Relaxed structures: LaYSeS

In LaYSeS, a fraction x of the Y atoms was replaced by Lu. Every composition used one cell of 12 atoms with 3 of these sites, and the atoms and the lattice relaxed.

LaYSeS (Cm), relaxed in r2SCAN (our DFT code):
{"group": "Cm", "cell": {"a": 7.068, "b": 4.081, "c": 7.24, "beta": 109.0}, "sites": [["La", "2a", 0.4997, 0.5, 0.9991], ["S", "2a", 0.2495, 0, 0.7486], ["Se", "2a", 0.2633, 0.5, 0.2899], ["Y", "2a", 0.0146, 0.5, 0.5437]]}

LaYSeS (Cm), relaxed in PBEsol (our DFT code):
{"group": "Cm", "cell": {"a": 6.971, "b": 4.025, "c": 7.14, "beta": 109.0}, "sites": [["La", "2a", 0.0002, 0, 0.0007], ["S", "2a", 0.2501, 0, 0.7503], ["Se", "2a", 0.2628, 0.5, 0.2884], ["Y", "2a", 0.014, 0.5, 0.5419]]}

LaYSeS (Cm), relaxed in BEEF-vdW (VASP):
{"group": "Cm", "cell": {"a": 7.101, "b": 4.099, "c": 7.261, "beta": 109.03}, "sites": [["La", "2a", 0.0005, 0, 0.0015], ["S", "2a", 0.2504, 0.5, 0.2512], ["Se", "2a", 0.2369, 0, 0.7106], ["Y", "2a", 0.4851, 0, 0.4555]]}

LaYSeS (Cm), relaxed in r2SCAN+SOC (our DFT code):
{"group": "Cm", "cell": {"a": 7.071, "b": 4.081, "c": 7.236, "beta": 109.02}, "sites": [["La", "2a", 0.0003, 0, 0.001], ["S", "2a", 0.2505, 0.5, 0.2514], ["Se", "2a", 0.2367, 0, 0.7101], ["Y", "2a", 0.4854, 0, 0.4562]]}

LaYSeS (Cm), relaxed in HSE06 (our DFT code):
{"group": "Cm", "cell": {"a": 7.035, "b": 4.061, "c": 7.218, "beta": 108.95}, "sites": [["La", "2a", 0.0007, 0, 0.0021], ["S", "2a", 0.2505, 0.5, 0.2515], ["Se", "2a", 0.2367, 0, 0.71], ["Y", "2a", 0.485, 0, 0.455]]}

LaYSeS (Cm), relaxed in HSE12s (our DFT code):
{"group": "Cm", "cell": {"a": 7.024, "b": 4.054, "c": 7.24, "beta": 108.85}, "sites": [["La", "2a", 0.0003, 0, 0.001], ["S", "2a", 0.2508, 0.5, 0.2525], ["Se", "2a", 0.2363, 0, 0.7089], ["Y", "2a", 0.4854, 0, 0.4564]]}

La3Y2LuSe3S3 (Cm), relaxed in PBEsol (our DFT code):
{"group": "Cm", "cell": {"a": 6.925, "b": 11.994, "c": 7.141, "beta": 108.86}, "sites": [["La", "2a", 0.3322, 0, 0.9992], ["La", "4b", 0.3336, 0.3311, 0.9992], ["Lu", "2a", 0.3188, 0.5, 0.4572], ["S", "2a", 0.0783, 0, 0.2518], ["S", "4b", 0.0873, 0.3361, 0.2535], ["Se", "2a", 0.0755, 0.5, 0.7102], ["Se", "4b", 0.0665, 0.164, 0.7076], ["Y", "4b", 0.3196, 0.1666, 0.4585]]}

La3Y2LuSe3S3 (Cm), relaxed in BEEF-vdW (VASP):
{"group": "Cm", "cell": {"a": 7.063, "b": 12.226, "c": 7.262, "beta": 108.91}, "sites": [["La", "2a", 0.3322, 0, 0.0015], ["La", "4b", 0.3347, 0.331, 0.0014], ["Lu", "2a", 0.3178, 0.5, 0.4554], ["S", "2a", 0.0783, 0, 0.2534], ["S", "4b", 0.088, 0.3362, 0.2548], ["Se", "2a", 0.0744, 0.5, 0.7098], ["Se", "4b", 0.0667, 0.1644, 0.7067], ["Y", "4b", 0.3186, 0.1666, 0.4552]]}

La3Y2LuSe3S3 (Cm), relaxed in r2SCAN+SOC (our DFT code):
{"group": "Cm", "cell": {"a": 7.022, "b": 12.156, "c": 7.235, "beta": 108.88}, "sites": [["La", "2a", 0.3351, 0, 0.9992], ["La", "4b", 0.3321, 0.3308, 0.9992], ["Lu", "2a", 0.3483, 0.5, 0.5436], ["S", "2a", 0.0888, 0.5, 0.746], ["S", "4b", 0.0781, 0.1633, 0.7446], ["Se", "2a", 0.0916, 0, 0.2911], ["Se", "4b", 0.1009, 0.3361, 0.2944], ["Y", "4b", 0.3477, 0.1667, 0.5438]]}

La3Y2LuSe3S3 (Cm), relaxed in HSE06 (our DFT code):
{"group": "Cm", "cell": {"a": 6.989, "b": 12.099, "c": 7.233, "beta": 108.77}, "sites": [["La", "2a", 0.334, 0, 0.9984], ["La", "4b", 0.3322, 0.3313, 0.9984], ["Lu", "2a", 0.3484, 0.5, 0.544], ["S", "2a", 0.0873, 0.5, 0.7462], ["S", "4b", 0.0791, 0.164, 0.7451], ["Se", "2a", 0.0928, 0, 0.2915], ["Se", "4b", 0.1001, 0.3356, 0.2937], ["Y", "4b", 0.348, 0.1668, 0.5447]]}

La3Y2LuSe3S3 (Cm), relaxed in HSE12s (our DFT code):
{"group": "Cm", "cell": {"a": 6.981, "b": 12.087, "c": 7.255, "beta": 108.7}, "sites": [["La", "2a", 0.3343, 0, 0.9995], ["La", "4b", 0.3325, 0.3314, 0.9995], ["Lu", "2a", 0.3479, 0.5, 0.5427], ["S", "2a", 0.0868, 0.5, 0.7454], ["S", "4b", 0.0789, 0.1641, 0.7443], ["Se", "2a", 0.0934, 0, 0.2925], ["Se", "4b", 0.1003, 0.3355, 0.2946], ["Y", "4b", 0.3477, 0.1667, 0.5435]]}

La3YLu2Se3S3 (Cm), relaxed in PBEsol (our DFT code):
{"group": "Cm", "cell": {"a": 6.874, "b": 11.905, "c": 7.149, "beta": 108.69}, "sites": [["La", "2a", 0.1663, 0.5, 0.0009], ["La", "4b", 0.1672, 0.1646, 0.0009], ["Lu", "4b", 0.181, 0.3332, 0.5425], ["S", "2a", 0.4089, 0.5, 0.7428], ["S", "4b", 0.4175, 0.1693, 0.7445], ["Se", "2a", 0.4374, 0, 0.2961], ["Se", "4b", 0.4285, 0.3306, 0.2937], ["Y", "2a", 0.1801, 0, 0.541]]}

La3YLu2Se3S3 (Cm), relaxed in BEEF-vdW (VASP):
{"group": "Cm", "cell": {"a": 7.01, "b": 12.136, "c": 7.284, "beta": 108.7}, "sites": [["La", "2a", 0.165, 0.5, 0.999], ["La", "4b", 0.167, 0.1643, 0.9989], ["Lu", "4b", 0.1817, 0.3331, 0.5445], ["S", "2a", 0.4079, 0.5, 0.7413], ["S", "4b", 0.4173, 0.1695, 0.743], ["Se", "2a", 0.437, 0, 0.2973], ["Se", "4b", 0.4292, 0.331, 0.2944], ["Y", "2a", 0.1811, 0, 0.5446]]}

La3YLu2Se3S3 (Cm), relaxed in r2SCAN+SOC (our DFT code):
{"group": "Cm", "cell": {"a": 6.963, "b": 12.055, "c": 7.248, "beta": 108.68}, "sites": [["La", "2a", 0.165, 0.5, 0.9995], ["La", "4b", 0.1673, 0.1643, 0.9996], ["Lu", "4b", 0.1814, 0.3333, 0.5436], ["S", "2a", 0.4072, 0.5, 0.7407], ["S", "4b", 0.4172, 0.1699, 0.742], ["Se", "2a", 0.4383, 0, 0.2986], ["Se", "4b", 0.4292, 0.3305, 0.2958], ["Y", "2a", 0.1806, 0, 0.5433]]}

La3YLu2Se3S3 (Cm), relaxed in HSE06 (our DFT code):
{"group": "Cm", "cell": {"a": 6.94, "b": 12.011, "c": 7.256, "beta": 108.58}, "sites": [["La", "2a", 0.1653, 0.5, 0.999], ["La", "4b", 0.1668, 0.1647, 0.9991], ["Lu", "4b", 0.1815, 0.3334, 0.5437], ["S", "2a", 0.4089, 0.5, 0.7417], ["S", "4b", 0.4168, 0.1692, 0.7428], ["Se", "2a", 0.4368, 0, 0.2973], ["Se", "4b", 0.4296, 0.331, 0.2953], ["Y", "2a", 0.1811, 0, 0.5442]]}

La3YLu2Se3S3 (Cm), relaxed in HSE12s (our DFT code):
{"group": "Cm", "cell": {"a": 6.938, "b": 12.011, "c": 7.272, "beta": 108.54}, "sites": [["La", "2a", 0.1678, 0.5, 0.0001], ["La", "4b", 0.1663, 0.1648, 0], ["Lu", "4b", 0.1522, 0.3333, 0.4573], ["S", "2a", 0.4244, 0, 0.2589], ["S", "4b", 0.4169, 0.3309, 0.2579], ["Se", "2a", 0.3966, 0.5, 0.7021], ["Se", "4b", 0.4034, 0.1689, 0.704], ["Y", "2a", 0.1525, 0, 0.4567]]}

LaLuSeS (Cm), relaxed in r2SCAN (our DFT code):
{"group": "Cm", "cell": {"a": 6.907, "b": 3.985, "c": 7.268, "beta": 108.46}, "sites": [["La", "2a", 0.0002, 0, 0.0004], ["Lu", "2a", 0.4855, 0, 0.4565], ["S", "2a", 0.2539, 0.5, 0.2617], ["Se", "2a", 0.2334, 0, 0.7001]]}

LaLuSeS (Cm), relaxed in PBEsol (our DFT code):
{"group": "Cm", "cell": {"a": 6.822, "b": 3.938, "c": 7.157, "beta": 108.53}, "sites": [["La", "2a", 0.4997, 0.5, 0.999], ["Lu", "2a", 0.4859, 0, 0.458], ["S", "2a", 0.253, 0.5, 0.2591], ["Se", "2a", 0.2342, 0, 0.7026]]}

LaLuSeS (Cm), relaxed in BEEF-vdW (VASP):
{"group": "Cm", "cell": {"a": 6.951, "b": 4.011, "c": 7.32, "beta": 108.44}, "sites": [["La", "2a", 0.0002, 0, 0.0007], ["Lu", "2a", 0.4852, 0, 0.4558], ["S", "2a", 0.2536, 0.5, 0.2608], ["Se", "2a", 0.2338, 0, 0.7015]]}

LaLuSeS (Cm), relaxed in r2SCAN+SOC (our DFT code):
{"group": "Cm", "cell": {"a": 6.9, "b": 3.982, "c": 7.27, "beta": 108.45}, "sites": [["La", "2a", 0, 0, 0.0002], ["Lu", "2a", 0.4856, 0, 0.4568], ["S", "2a", 0.2539, 0.5, 0.2618], ["Se", "2a", 0.2333, 0, 0.6999]]}

LaLuSeS (Cm), relaxed in HSE06 (our DFT code):
{"group": "Cm", "cell": {"a": 6.892, "b": 3.976, "c": 7.275, "beta": 108.4}, "sites": [["La", "2a", 0.4998, 0.5, 0.9995], ["Lu", "2a", 0.0146, 0.5, 0.5435], ["S", "2a", 0.2465, 0, 0.7396], ["Se", "2a", 0.2663, 0.5, 0.2987]]}

LaLuSeS (Cm), relaxed in HSE12s (our DFT code):
{"group": "Cm", "cell": {"a": 6.895, "b": 3.978, "c": 7.289, "beta": 108.38}, "sites": [["La", "2a", 0.5, 0.5, 0.0003], ["Lu", "2a", 0.0143, 0.5, 0.5426], ["S", "2a", 0.2464, 0, 0.7391], ["Se", "2a", 0.2665, 0.5, 0.2992]]}
